Crystal record: TaVP2O10 (P4mm)

TaVP2O10 was modelled from TaPO5 (P4/n) by replacing 50% of the Ta by V in an ordered pattern.

We optimised the atoms and lattice with plane-wave r2SCAN in VASP, keeping the symmetry. We then ran the hybrid HSE06 (VASP) on the result. For comparison we relaxed it with PBEsol (VASP).

Computing times, on virtual CPUs of a shared AMD EPYC server
Method | k-points | One run
r2SCAN (VASP) | 4×4×7 | 3.9 min on 2 CPUs
PBEsol (VASP) | 4×4×7 | 3.2 min on 1 CPU
mBJ (VASP) | 4×4×7 | 17 min on 2 CPUs
HSE06 (VASP) | 2×2×4 | 5.5 min on 12 CPUs
DD-r2SCANH (VASP) | 2×2×4 | 5.6 min on 12 CPUs
One run is the wall time to compute the 14-atom cell from scratch, at fixed geometry with those k-points, plus any analysis of its bands, orbitals and charges, which differs between methods. One run of DD-r2SCANH (VASP) leaves out the run for its permittivity.

The formation energy's elemental references include orthorhombic P.

The crystal is tetragonal (P4mm). Its primitive cell in POSCAR format:
TaVP2O10
1.0
6.2901 0 0
0 6.2901 0
0 0 4.1039
O P V Ta
10 2 1 1
Direct
0.5 0 0.6764
0 0.5 0.2776
0.3075 0.5 0.7876
0.2021 0 0.2179
0 0.8075 0.7876
0.5 0.7021 0.2179
0.6925 0.5 0.7876
0.7979 0 0.2179
0 0.1925 0.7876
0.5 0.2979 0.2179
0.5 0.5 0.0101
0 0 0.0101
0.5 0 0.2874
0 0.5 0.7165

Ta has 6 O at 1.80 to 2.30 Å; V has 5 O at 1.60 to 1.90 Å; P has 4 O at 1.52 to 1.53 Å.

At 0 K, PBEsol finds it unstable, with imaginary vibration at the zone centre (down to 39i cm⁻¹).

Property | r2SCAN | HSE06 | PBEsol
Band gap (eV) | 1.66 | 2.81 | 1.40
Formation energy (eV/atom) | −2.636 | n/a | −2.476
Volume per atom (Å³) | 11.60 | n/a | 11.61
Mean static permittivity | n/a | n/a | 14.0
Bulk modulus (GPa) | 107 | n/a | 103
Harmonic-mean electron mass (m_e) | 1.850 | n/a | 1.604

In r2SCAN the gap is indirect; the valence edge is mainly O p; the conduction edge is mainly V d.